Crystal record: InGa3TiSb5 (R3m)

This crystal was built from InGa3AlSb5 (R3m; itself made from InGa4Sb5 by substitution) by replacing Al by Ti.

Our DFT code relaxed the cell in r2SCAN, with our DFT code's soft PAW datasets, plane waves to 500 eV, Gaussian smearing of 0.1 eV. A copy was also relaxed with PBEsol (our DFT code) and the machine-learned potential PET-OMat-S.

Computing times, on virtual CPUs of a shared AMD EPYC server
Method | k-points | One run
r2SCAN (our DFT code) | 8×8×8 | 2.2 min on 4 CPUs
r2SCAN (VASP) | 8×8×8 | not given
PBEsol (our DFT code) | 8×8×8 | 2.2 min on 2 CPUs
TASK (VASP) | 8×8×8 | not given
HISS (our DFT code) | 5×5×5 | 96 s on 12 CPUs
HSE06 (our DFT code) | 5×5×5 | 86 s on 12 CPUs
PET-OMat-S | n/a | under 1 s on 1 CPU
PBEsol+DMFT (w2dynamics) | 10×10×10 | not given
One run is the wall time to compute the 10-atom cell from scratch, at fixed geometry with those k-points, plus any analysis of its bands, orbitals and charges, which differs between methods. DMFT's k-points and times are for primitive cells, which can have fewer atoms, and one run covers its bands and all the iterations of its loop.

r2SCAN tends to overstate a metal's moments. The density of states is a broadened average over interpolated bands, and can be 20% or more from the value at the Fermi level itself. Bulk InGa3TiSb5 was computed with parallel spins. At its relaxed geometry under PBEsol, the lower of two antiparallel starts ends within 15 meV per magnetic atom, so the true order is left open. A review of the runs doubts the band gap from HSE06 (our DFT code) and HISS (our DFT code), as the run may have ended in a false, metastable or unconverged electronic or spin state.

data_InGa3TiSb5
_symmetry_space_group_name_H-M 'R3m'
_symmetry_Int_Tables_number 160
_cell_length_a 4.396
_cell_length_b 4.396
_cell_length_c 54.964
_cell_angle_alpha 90
_cell_angle_beta 90
_cell_angle_gamma 120
loop_
_atom_site_label
_atom_site_fract_x
_atom_site_fract_y
_atom_site_fract_z
Ti1 0 0 0.5989
Ga1 0 0 0.9995
Ga2 0 0 0.1988
Ga3 0 0 0.8014
In1 0 0 0.4
Sb1 0 0 0.9507
Sb2 0 0 0.5488
Sb3 0 0 0.1503
Sb4 0 0 0.7531
Sb5 0 0 0.3485

Property | Method and value
Formation energy (eV/atom) | r2SCAN gives −0.138, PBEsol gives 0.008, PET-OMat-S gives −0.035
Spin moment per atom (μB) | r2SCAN gives 0.10, PBEsol gives 0.10
Volume per atom (Å³) | r2SCAN gives 30.67, PBEsol gives 30.14, PET-OMat-S gives 31.78
Bulk modulus (GPa) | PET-OMat-S gives 41
Density of states at E_F (states/eV per atom) | r2SCAN gives 0.25, PBEsol gives 0.41

It has no band gap in r2SCAN, and the states at the Fermi level are mainly Ti d. Dynamical mean-field theory (PBEsol+DMFT in w2dynamics; U = 3.7 eV and J = 0.57 eV on Ti d; a static U of 2 eV on Sb p) describes the paramagnet at 600 K. Such results depend on U and J, and some true Mott insulators stay metals. The paramagnet is a metal whose quasiparticles are damped, so its mass enhancement is rough. It has a mass enhancement of 1.7 and unscreened d moments of up to 0.9 μB.

At 0 K, PET-OMat-S finds a vibration that is very soft or unstable.